Relaxed structures: Ti4Pd4Au3

Films of Ti4Pd4Au3 were cut with (001) or (101) faces. Each has the bulk's composition, and bare surfaces. Indices refer to the conventional cell of the ordered crystal (I4/mmm). The in-plane lattice was held at the bulk's, and all atoms relaxed.

Ti4Pd4Au3 (I4/mmm), relaxed in PBEsol:
{"group": "I4/mmm", "cell": {"a": 3.313, "c": 31.334}, "sites": [["Au", "2a", 0, 0, 0], ["Au", "4e", 0, 0, 0.3609], ["Pd", "4e", 0, 0, 0.0893], ["Pd", "4e", 0, 0, 0.2739], ["Ti", "4e", 0, 0, 0.1857], ["Ti", "4e", 0, 0, 0.4493]]}

The (001) surface of Ti4Pd4Au3 (I4/mmm), 15.7 Å film, relaxed in r2SCAN:
11
Lattice="3.3325 0 0 0 3.3325 0 0 0 27.1697" pbc="T T F"
Pd 0 0 6.463
Ti 1.666 1.666 7.76
Au 0 0 9.203
Pd 1.666 1.666 10.755
Ti 0 0 11.994
Au 1.666 1.666 13.585
Ti 0 0 15.176
Pd 1.666 1.666 16.415
Au 0 0 17.966
Ti 1.666 1.666 19.41
Pd 0 0 20.707

The (001) surface of Ti4Pd4Au3 (I4/mmm), 15.7 Å film, relaxed in PBEsol:
11
Lattice="3.3132 0 0 0 3.3132 0 0 0 27.1697" pbc="T T F"
Pd 0 0 6.534
Ti 1.657 1.657 7.808
Au 0 0 9.251
Pd 1.657 1.657 10.776
Ti 0 0 12.01
Au 1.657 1.657 13.585
Ti 0 0 15.16
Pd 1.657 1.657 16.394
Au 0 0 17.918
Ti 1.657 1.657 19.362
Pd 0 0 20.635

The (101) surface of Ti4Pd4Au3 (I4/mmm), 9.9 Å film, relaxed in r2SCAN:
33
Lattice="3.3325 0 0 -1.6662 15.9036 0 0 0 22.5505" pbc="T T F"
Au 1.666 4.203 6.737
Ti 1.666 1.389 6.78
Pd 1.666 6.954 7.085
Ti 1.666 9.555 7.521
Pd 1.666 12.75 7.722
Au 1.666 15.58 8.138
Pd 0 2.507 8.273
Ti 0 5.472 8.482
Pd 0 8.22 8.864
Au 0 10.978 9.036
Ti 0 13.727 9.367
Ti 1.666 1.085 9.87
Au 1.666 3.855 10.105
Pd 1.666 6.564 10.402
Ti 1.666 9.361 10.689
Pd 1.666 12.348 10.934
Au 1.666 15.2 11.275
Pd 0 2.149 11.616
Ti 0 5.136 11.861
Pd 0 7.933 12.148
Au 0 10.642 12.445
Ti 0 13.412 12.68
Ti 1.666 0.77 13.183
Au 1.666 3.519 13.514
Pd 1.666 6.277 13.687
Ti 1.666 9.025 14.068
Pd 1.666 11.99 14.277
Au 1.666 14.821 14.413
Pd 0 1.747 14.828
Ti 0 4.942 15.03
Pd 0 7.543 15.465
Au 0 10.293 15.813
Ti 0 13.108 15.771

The (101) surface of Ti4Pd4Au3 (I4/mmm), 9.9 Å film, relaxed in PBEsol:
33
Lattice="3.3132 0 0 -1.6566 15.7545 0 0 0 22.5505" pbc="T T F"
Ti 1.657 1.355 6.8
Au 1.657 4.159 6.772
Pd 1.657 6.89 7.123
Ti 1.657 9.508 7.539
Pd 1.657 12.591 7.744
Au 1.657 15.418 8.159
Pd 0 2.49 8.275
Ti 0 5.424 8.503
Pd 0 8.156 8.867
Au 0 10.879 9.095
Ti 0 13.598 9.381
Ti 1.657 1.067 9.863
Au 1.657 3.814 10.108
Pd 1.657 6.513 10.397
Ti 1.657 9.271 10.697
Pd 1.657 12.237 10.947
Au 1.657 15.058 11.275
Pd 0 2.124 11.603
Ti 0 5.09 11.853
Pd 0 7.848 12.153
Au 0 10.547 12.443
Ti 0 13.294 12.687
Ti 1.657 0.763 13.17
Au 1.657 3.482 13.455
Pd 1.657 6.205 13.684
Ti 1.657 8.937 14.047
Pd 1.657 11.871 14.276
Au 1.657 14.697 14.392
Pd 0 1.77 14.807
Ti 0 4.853 15.012
Pd 0 7.47 15.428
Au 0 10.202 15.778
Ti 0 13.006 15.75
